Relaxed structures: CaH2PbO2Br2

In CaH2PbO2Br2, one Br atom in 8 (site 2 of 2) was replaced by Cl, Te or I. All runs used one cell of 32 atoms, in which the atoms and the lattice relaxed.

Cl substituting for Br (site 2 of 2) in CaH2PbO2Br2 (Cm), 1 in 8, relaxed in r2SCAN:
32
Lattice="0 -7.8318 0 -3.5095 3.9159 6.4817 -7.945 -3.9159 -6.5382" pbc="T T T"
Br -8.354 -9.778 -3.995
Br -8.354 -5.886 -3.995
Pb -5.673 -7.832 -3.195
Pb -5.678 -3.916 -3.225
H -3.822 -5.86 -2.405
H -9.578 -3.916 -2.384
H -3.822 -1.972 -2.405
H -9.607 -7.832 -2.302
O -4.761 -5.864 -2.181
O -4.761 -1.968 -2.181
O -6.476 -3.916 -0.984
O -6.431 -7.832 -0.949
H -1.766 -5.812 -0.853
H -7.437 -3.916 -0.875
H -1.766 -2.02 -0.853
H -7.392 -7.832 -0.832
Ca -5.588 -5.843 -0.007
Ca -11.38 -3.916 -0.018
Ca -5.588 -1.989 -0.007
Ca -0.02 0 0.037
Br -8.988 -5.88 0.298
Cl -3.363 -3.916 0.323
Br -8.988 -1.952 0.298
Br -3.209 0 0.346
Br -6.112 -3.916 2.515
Br -6.103 0 2.511
Pb -3.475 -1.957 3.311
Pb -3.475 1.957 3.311
O -2.579 0 4.346
O -2.617 -3.916 4.377
O -4.314 -1.923 5.536
O -4.314 1.923 5.536

Cl substituting for Br (site 2 of 2) in CaH2PbO2Br2 (Cm), 1 in 8, relaxed in PBEsol:
32
Lattice="0 -7.736 0 -3.4559 3.868 6.41 -7.8582 -3.868 -6.4845" pbc="T T T"
Ca -7.853 -3.868 -6.456
Br -8.259 -9.659 -3.958
Br -8.259 -5.813 -3.958
Pb -5.633 -7.736 -3.199
Pb -5.643 -3.868 -3.226
H -3.752 -5.785 -2.463
H -3.752 -1.951 -2.463
H -9.456 -7.736 -2.378
H -9.439 -3.868 -2.442
O -4.688 -5.791 -2.174
O -4.688 -1.945 -2.174
O -6.412 -3.868 -0.967
O -6.367 -7.736 -0.934
H -7.337 -7.736 -0.79
H -1.782 -5.754 -0.805
H -7.382 -3.868 -0.827
H -1.782 -1.982 -0.805
Ca -5.505 -5.772 -0.025
Ca -11.239 -3.868 -0.045
Ca -5.505 -1.964 -0.025
Br -8.865 -5.809 0.328
Br -8.865 -1.927 0.328
Cl -3.301 -3.868 0.371
Br -3.156 0 0.387
Br -6.04 -3.868 2.481
Br -6.026 0 2.48
Pb -3.451 -1.934 3.245
Pb -3.451 1.934 3.245
O -2.553 -3.868 4.319
O -2.526 0 4.293
O -4.265 -1.905 5.488
O -4.265 1.905 5.488

Cl substituting for Br (site 2 of 2) in CaH2PbO2Br2 (Cm), 1 in 8, relaxed in r2SCAN+rVV10:
32
Lattice="0 -7.7913 0 -3.5028 3.8956 6.4118 -7.8277 -3.8956 -6.4123" pbc="T T T"
Ca -7.81 -7.791 -6.364
Br -8.228 -9.729 -3.88
Br -8.228 -5.853 -3.88
Pb -5.592 -7.791 -3.15
Pb -5.596 -3.896 -3.177
H -3.742 -5.829 -2.335
H -9.445 -3.896 -2.262
H -3.742 -1.962 -2.335
H -9.459 -7.791 -2.208
O -4.683 -5.833 -2.119
O -4.683 -1.958 -2.119
O -6.38 -7.791 -0.918
H -1.78 -5.799 -0.861
O -6.416 -3.896 -0.95
H -1.78 -1.992 -0.861
H -7.342 -7.791 -0.807
H -7.378 -3.896 -0.844
Ca -5.548 -5.816 0.032
Ca -5.548 -1.975 0.032
Ca -0.025 0 0.045
Br -8.879 -5.845 0.332
Cl -3.283 -3.896 0.345
Br -8.879 -1.946 0.332
Br -3.171 0 0.355
Br -6.045 -3.896 2.518
Br -6.038 0 2.524
Pb -3.445 -1.949 3.259
Pb -3.445 1.949 3.259
O -2.588 -3.896 4.336
O -2.57 0 4.314
O -4.319 -1.924 5.467
O -4.319 1.924 5.467

Te substituting for Br (site 2 of 2) in CaH2PbO2Br2 (Cm), 1 in 8, spin-polarized, relaxed in r2SCAN:
32
Lattice="0 -7.8756 0 -3.5682 3.9378 6.4407 -8.1565 -3.9378 -6.5381" pbc="T T T"
Br -8.498 -9.87 -3.987
Br -8.498 -5.881 -3.987
Pb -5.839 -7.876 -3.205
Pb -5.818 -3.938 -3.195
H -9.769 -7.876 -2.499
H -9.818 -3.938 -2.454
H -4.031 -5.94 -2.259
H -4.031 -1.936 -2.259
O -4.989 -5.915 -2.136
O -4.989 -1.961 -2.136
O -6.724 -7.876 -0.999
H -7.691 -3.938 -0.97
O -6.725 -3.938 -1.009
H -7.689 -7.876 -0.945
H -1.652 -5.986 -0.846
H -1.652 -1.89 -0.846
Ca -11.637 -3.938 -0.085
Ca -11.528 0 -0.077
Ca -5.959 -5.911 0.002
Ca -5.959 -1.964 0.002
Br -9.175 -5.899 0.273
Te -3.277 -3.938 0.346
Br -9.175 -1.977 0.273
Br -3.372 0 0.279
Br -6.296 -3.938 2.535
Br -6.242 0 2.529
Pb -3.48 -1.981 3.243
Pb -3.48 1.981 3.243
O -2.548 -3.938 4.278
O -2.608 0 4.279
O -4.257 -2.014 5.494
O -4.257 2.014 5.494

Te substituting for Br (site 2 of 2) in CaH2PbO2Br2 (Cm), 1 in 8, spin-polarized, relaxed in PBEsol:
32
Lattice="0 -7.7682 0 -3.5109 3.8841 6.3652 -8.055 -3.8841 -6.4779" pbc="T T T"
Br -8.391 -9.73 -3.951
Br -8.391 -5.806 -3.951
Pb -5.78 -7.768 -3.205
Pb -5.763 -3.884 -3.195
H -9.615 -7.768 -2.534
H -9.654 -3.884 -2.525
H -3.935 -5.853 -2.299
H -3.935 -1.915 -2.299
O -4.897 -5.832 -2.12
O -4.897 -1.936 -2.12
O -6.646 -7.768 -0.983
O -6.65 -3.884 -0.993
H -7.622 -7.768 -0.901
H -7.628 -3.884 -0.925
H -1.681 -5.883 -0.803
H -1.681 -1.885 -0.803
Ca -11.462 -3.884 -0.114
Ca -11.388 0 -0.097
Ca -5.862 -5.829 -0.011
Ca -5.862 -1.94 -0.011
Br -9.042 -5.82 0.304
Br -9.042 -1.949 0.304
Br -3.3 0 0.313
Te -3.22 -3.884 0.384
Br -6.204 -3.884 2.506
Br -6.145 0 2.5
Pb -3.452 -5.809 3.169
Pb -3.452 -1.96 3.169
O -2.494 -3.884 4.235
O -2.544 0 4.212
O -4.218 -1.979 5.436
O -4.218 1.979 5.436

Te substituting for Br (site 2 of 2) in CaH2PbO2Br2 (Cm), 1 in 8, spin-polarized, relaxed in r2SCAN+rVV10:
32
Lattice="0 -7.8244 0 -3.5673 3.9122 6.3756 -8.0476 -3.9122 -6.4129" pbc="T T T"
Br -8.39 -9.805 -3.877
Br -8.39 -5.843 -3.877
Pb -5.767 -7.824 -3.156
Pb -5.741 -3.912 -3.147
H -9.645 -7.824 -2.385
H -9.69 -3.912 -2.364
H -3.958 -5.907 -2.19
H -3.958 -1.918 -2.19
O -4.917 -5.877 -2.076
O -4.917 -1.947 -2.076
O -6.672 -7.824 -0.963
O -6.675 -3.912 -0.977
H -7.638 -7.824 -0.912
H -1.662 -5.938 -0.855
H -7.642 -3.912 -0.948
H -1.662 -1.886 -0.855
Ca -5.915 -5.87 0.043
Ca -11.533 -3.912 -0.015
Ca -5.915 -1.954 0.043
Ca -11.455 0 0
Br -9.083 -5.86 0.316
Br -9.083 -1.964 0.316
Br -3.311 0 0.294
Te -3.242 -3.912 0.353
Br -6.176 0 2.546
Br -6.242 -3.912 2.559
Pb -3.463 -5.855 3.199
Pb -3.463 -1.969 3.199
O -2.591 0 4.241
O -2.537 -3.912 4.253
O -4.265 -1.996 5.43
O -4.265 1.996 5.43

I substituting for Br (site 2 of 2) in CaH2PbO2Br2 (Cm), 1 in 8, relaxed in r2SCAN:
32
Lattice="0 -7.9231 0 -3.5541 3.9615 6.4811 -8.0739 -3.9615 -6.5512" pbc="T T T"
Br -8.438 -9.919 -3.999
Br -8.438 -5.927 -3.999
Pb -5.777 -7.923 -3.214
Pb -5.767 -3.962 -3.183
H -9.712 -7.923 -2.499
H -9.719 -3.962 -2.446
H -3.983 -5.97 -2.267
H -3.983 -1.953 -2.267
O -4.941 -5.959 -2.146
O -4.941 -1.964 -2.146
H -7.631 -7.923 -0.954
O -6.666 -7.923 -1.01
O -6.625 -3.962 -0.968
H -7.591 -3.962 -0.91
H -1.646 -5.99 -0.829
H -1.646 -1.933 -0.829
Ca -11.494 -3.962 -0.06
Ca -11.459 0 -0.057
Ca -5.884 -5.973 0.001
Ca -5.884 -1.95 0.001
Br -9.09 -5.943 0.3
I -3.237 -3.962 0.297
Br -9.09 -1.981 0.3
Br -3.368 0 0.312
Br -6.237 0 2.515
Br -6.222 -3.962 2.555
Pb -3.489 -1.977 3.297
Pb -3.489 1.977 3.297
O -2.572 -3.962 4.299
O -2.584 0 4.328
O -4.238 -2.01 5.553
O -4.238 2.01 5.553

I substituting for Br (site 2 of 2) in CaH2PbO2Br2 (Cm), 1 in 8, relaxed in PBEsol:
32
Lattice="0 -7.8235 0 -3.4993 3.9118 6.4106 -7.98 -3.9118 -6.4967" pbc="T T T"
Br -8.341 -9.793 -3.969
Br -8.341 -5.854 -3.969
Pb -5.734 -7.823 -3.216
Pb -5.722 -3.912 -3.186
H -9.566 -7.823 -2.55
H -9.568 -3.912 -2.512
H -3.9 -5.894 -2.325
H -3.9 -1.929 -2.325
O -4.86 -5.884 -2.138
O -4.86 -1.94 -2.138
O -6.595 -7.823 -0.992
O -6.554 -3.912 -0.955
H -7.571 -7.824 -0.906
H -7.53 -3.912 -0.867
H -1.665 -5.903 -0.779
H -1.665 -1.92 -0.779
Ca -11.33 -3.912 -0.087
Ca -11.307 0 -0.082
Ca -5.79 -5.897 -0.014
Ca -5.79 -1.926 -0.014
Br -8.961 -5.865 0.334
I -3.189 -3.912 0.322
Br -8.961 -1.958 0.334
Br -3.309 0 0.358
Br -6.14 -3.912 2.521
Br -6.15 0 2.499
Pb -3.466 -1.952 3.232
Pb -3.466 1.952 3.232
O -2.517 -3.912 4.248
O -2.525 0 4.27
O -4.191 -1.982 5.504
O -4.191 1.982 5.504

I substituting for Br (site 2 of 2) in CaH2PbO2Br2 (Cm), 1 in 8, relaxed in r2SCAN+rVV10:
32
Lattice="0 -7.8784 0 -3.5509 3.9392 6.4144 -7.9647 -3.9392 -6.4279" pbc="T T T"
Br -8.329 -9.862 -3.889
Br -8.329 -5.894 -3.889
Pb -5.702 -7.878 -3.169
Pb -5.691 -3.939 -3.139
H -9.588 -7.878 -2.385
H -9.586 -3.939 -2.351
H -3.91 -5.939 -2.204
H -3.91 -1.94 -2.204
O -4.869 -5.926 -2.092
O -4.869 -1.952 -2.092
O -6.61 -7.878 -0.976
H -7.576 -7.878 -0.925
H -7.543 -3.939 -0.89
O -6.576 -3.939 -0.94
H -1.658 -5.95 -0.833
H -1.658 -1.928 -0.833
Ca -5.839 -5.937 0.038
Ca -11.391 -3.939 0.012
Ca -5.839 -1.942 0.038
Ca -11.387 0 0.017
Br -8.997 -5.911 0.34
I -3.21 -3.939 0.299
Br -8.997 -1.967 0.34
Br -3.3 0 0.321
Br -6.164 0 2.528
Br -6.165 -3.939 2.567
Pb -3.467 -1.964 3.254
Pb -3.467 1.964 3.254
O -2.562 -3.939 4.273
O -2.563 0 4.295
O -4.245 -1.991 5.492
O -4.245 1.991 5.492
